Relaxed structures: Ga4Se4TeS

In Ga4Se4TeS, a fraction x of the Ga atoms was replaced by Al. Every composition used one cell of 20 atoms with 8 of these sites, and the atoms and the lattice relaxed.

Ga4Se4TeS (Pmm2), relaxed in HSE06 (VASP):
{"group": "Pmm2", "cell": {"a": 7.162, "b": 7.168, "c": 11.128}, "sites": [["Ga", "2e", 0.228, 0, 0.0046], ["Ga", "2f", 0.2643, 0.5, 0.4982], ["Ga", "2g", 0, 0.2744, 0.25], ["Ga", "2h", 0.5, 0.2378, 0.7526], ["S", "1b", 0, 0.5, 0.6067], ["S", "1d", 0.5, 0.5, 0.8625], ["Se", "2e", 0.2525, 0, 0.7872], ["Se", "2f", 0.2547, 0.5, 0.2805], ["Se", "2g", 0, 0.2536, 0.0326], ["Se", "2h", 0.5, 0.2514, 0.5348], ["Te", "1a", 0, 0, 0.3957], ["Te", "1c", 0.5, 0, 0.1521]]}

Ga4Se4TeS (Pmm2), relaxed in PBEsol (GPAW):
{"group": "Pmm2", "cell": {"a": 7.114, "b": 7.119, "c": 10.984}, "sites": [["Ga", "2e", 0.229, 0, 0.0063], ["Ga", "2f", 0.2657, 0.5, 0.4974], ["Ga", "2g", 0, 0.2738, 0.2508], ["Ga", "2h", 0.5, 0.2367, 0.7525], ["S", "1b", 0, 0.5, 0.6111], ["S", "1d", 0.5, 0.5, 0.8679], ["Se", "2e", 0.2477, 0, 0.7849], ["Se", "2f", 0.2598, 0.5, 0.2765], ["Se", "2g", 0, 0.2579, 0.03], ["Se", "2h", 0.5, 0.246, 0.5312], ["Te", "1a", 0, 0, 0.4013], ["Te", "1c", 0.5, 0, 0.1589]]}

Ga4Se4TeS (Pmm2), relaxed in r2SCAN (VASP):
{"group": "Pmm2", "cell": {"a": 7.161, "b": 7.165, "c": 11.042}, "sites": [["Ga", "2e", 0.2277, 0, 0.0048], ["Ga", "2f", 0.2647, 0.5, 0.4986], ["Ga", "2g", 0, 0.2744, 0.2504], ["Ga", "2h", 0.5, 0.2375, 0.7529], ["S", "1b", 0, 0.5, 0.6084], ["S", "1d", 0.5, 0.5, 0.8641], ["Se", "2e", 0.2515, 0, 0.7859], ["Se", "2f", 0.2552, 0.5, 0.2794], ["Se", "2g", 0, 0.2542, 0.0314], ["Se", "2h", 0.5, 0.2505, 0.5337], ["Te", "1a", 0, 0, 0.3979], ["Te", "1c", 0.5, 0, 0.1537]]}

AlGa3Se4TeS (Pm), relaxed in PBEsol (GPAW):
{"group": "Pm", "cell": {"a": 7.096, "b": 7.119, "c": 10.964, "beta": 90.32}, "sites": [["Al", "1a", 0.7192, 0, 0.7497], ["Al", "1b", 0.2357, 0.5, 0.2461], ["Ga", "1a", 0.2712, 0, 0.7496], ["Ga", "1b", 0.7648, 0.5, 0.2493], ["Ga", "2c", 0.5017, 0.2654, 0.5016], ["Ga", "2c", 0.9995, 0.2292, 0.9934], ["S", "1a", 0.508, 0, 0.3877], ["S", "1b", 0.4979, 0.5, 0.1353], ["Se", "1a", 0.258, 0, 0.9711], ["Se", "1a", 0.7411, 0, 0.9687], ["Se", "1b", 0.2475, 0.5, 0.4659], ["Se", "1b", 0.7567, 0.5, 0.4711], ["Se", "2c", 0.0018, 0.2482, 0.2153], ["Se", "2c", 0.4992, 0.2593, 0.7233], ["Te", "1a", 0.9958, 0, 0.5993], ["Te", "1b", 0.9996, 0.5, 0.8405]]}

AlGa3Se4TeS (Pm), relaxed in r2SCAN (VASP):
{"group": "Pm", "cell": {"a": 7.145, "b": 7.166, "c": 11.037, "beta": 90.16}, "sites": [["Al", "1a", 0.7188, 0, 0.7502], ["Al", "1b", 0.2351, 0.5, 0.2466], ["Ga", "1a", 0.2727, 0, 0.7499], ["Ga", "1b", 0.7634, 0.5, 0.2483], ["Ga", "2c", 0.5019, 0.2645, 0.5004], ["Ga", "2c", 0, 0.2279, 0.9949], ["S", "1a", 0.5049, 0, 0.3906], ["S", "1b", 0.498, 0.5, 0.1391], ["Se", "1a", 0.2547, 0, 0.9692], ["Se", "1a", 0.7454, 0, 0.9672], ["Se", "1b", 0.2521, 0.5, 0.4641], ["Se", "1b", 0.752, 0.5, 0.4678], ["Se", "2c", 0.0012, 0.2519, 0.2142], ["Se", "2c", 0.4997, 0.2549, 0.7201], ["Te", "1a", 0.9969, 0, 0.6033], ["Te", "1b", 0.0006, 0.5, 0.8462]]}

Al2Ga2Se4TeS (P1), relaxed in PBEsol (GPAW):
20
Lattice="-0.0027 -7.0943 0.0189 -7.1003 -0.0028 0.0177 0.0275 0.0295 -10.9477" pbc="T T T"
S -3.542 -3.514 -9.457
Se -7.065 -5.309 -8.58
Se -7.069 -1.73 -8.553
Al -5.405 -3.521 -8.235
Ga -1.653 -3.52 -8.21
S -3.481 0.003 -6.659
Se -5.323 -3.515 -5.825
Se -1.718 -3.519 -5.776
Al -3.523 -1.873 -5.453
Ga -3.526 -5.185 -5.415
Te -0.022 -7.044 -4.379
Se -3.553 -5.238 -2.984
Se -3.546 -1.831 -3.044
Ga -5.173 -7.086 -2.719
Al -1.988 -7.084 -2.725
Te 0.001 -3.573 -1.728
Se -5.269 -0.011 -0.305
Se -1.836 -0.005 -0.339
Al -0.005 -5.523 -0.055
Ga -0.004 -1.646 -0.06

Al2Ga2Se4TeS (P1), relaxed in r2SCAN (VASP):
20
Lattice="-0.0008 -7.1471 0.0088 -7.1495 -0.0008 0.0079 0.0124 0.0139 -11.0293" pbc="T T T"
S -3.583 -3.547 -9.494
Se -7.135 -5.325 -8.673
Se -7.132 -1.775 -8.642
Al -5.461 -3.557 -8.303
Ga -1.688 -3.546 -8.292
S -3.534 -0.008 -6.684
Se -5.338 -3.558 -5.902
Se -1.773 -3.555 -5.868
Ga -3.555 -5.246 -5.49
Al -3.562 -1.9 -5.509
Te -0.016 -7.113 -4.375
Se -3.571 -5.314 -3.063
Se -3.573 -1.817 -3.103
Ga -5.198 -7.14 -2.751
Al -2.005 0.002 -2.764
Te -7.14 -3.595 -1.668
Se -1.815 -0.005 -0.365
Se -5.326 -0.003 -0.334
Al -0.001 -5.57 -0.044
Ga -7.144 -1.645 -0.036

Al3GaSe4TeS (Pm), relaxed in PBEsol (GPAW):
{"group": "Pm", "cell": {"a": 7.101, "b": 7.078, "c": 10.927, "beta": 90.26}, "sites": [["Al", "1a", 0.7196, 0, 0.7477], ["Al", "1b", 0.2362, 0.5, 0.2452], ["Al", "2c", 0.5019, 0.2677, 0.5022], ["Al", "2c", 0.9996, 0.2244, 0.9945], ["Ga", "1a", 0.2705, 0, 0.7475], ["Ga", "1b", 0.764, 0.5, 0.2484], ["S", "1a", 0.5065, 0, 0.3947], ["S", "1b", 0.4979, 0.5, 0.1336], ["Se", "1a", 0.2574, 0, 0.9708], ["Se", "1a", 0.742, 0, 0.9684], ["Se", "1b", 0.2493, 0.5, 0.4659], ["Se", "1b", 0.7555, 0.5, 0.4712], ["Se", "2c", 0.0018, 0.2473, 0.215], ["Se", "2c", 0.4992, 0.2605, 0.7228], ["Te", "1a", 0.9958, 0, 0.5966], ["Te", "1b", 0.0003, 0.5, 0.8426]]}

Al3GaSe4TeS (Pm), relaxed in r2SCAN (VASP):
{"group": "Pm", "cell": {"a": 7.152, "b": 7.134, "c": 11.019, "beta": 90.1}, "sites": [["Al", "1a", 0.7195, 0, 0.7481], ["Al", "1b", 0.235, 0.5, 0.2457], ["Al", "2c", 0.0004, 0.2229, 0.996], ["Al", "2c", 0.5011, 0.2675, 0.5009], ["Ga", "1a", 0.2726, 0, 0.7482], ["Ga", "1b", 0.7624, 0.5, 0.2472], ["S", "1a", 0.5042, 0, 0.3973], ["S", "1b", 0.4975, 0.5, 0.1379], ["Se", "1a", 0.2545, 0, 0.9691], ["Se", "1a", 0.7468, 0, 0.9664], ["Se", "1b", 0.2531, 0.5, 0.4638], ["Se", "1b", 0.7502, 0.5, 0.4674], ["Se", "2c", 0.001, 0.2514, 0.2136], ["Se", "2c", 0.5001, 0.2557, 0.7194], ["Te", "1a", 0.9976, 0, 0.6014], ["Te", "1b", 0.0015, 0.5, 0.8493]]}

Al4Se4TeS (Pmm2), relaxed in PBEsol (GPAW):
{"group": "Pmm2", "cell": {"a": 7.078, "b": 7.083, "c": 10.91}, "sites": [["Al", "2e", 0.2246, 0, 0.0057], ["Al", "2f", 0.2672, 0.5, 0.4991], ["Al", "2g", 0, 0.2774, 0.2519], ["Al", "2h", 0.5, 0.2348, 0.7529], ["S", "1b", 0, 0.5, 0.6072], ["S", "1d", 0.5, 0.5, 0.8625], ["Se", "2e", 0.2479, 0, 0.7847], ["Se", "2f", 0.2596, 0.5, 0.2777], ["Se", "2g", 0, 0.2581, 0.0305], ["Se", "2h", 0.5, 0.2465, 0.5317], ["Te", "1a", 0, 0, 0.4024], ["Te", "1c", 0.5, 0, 0.1578]]}
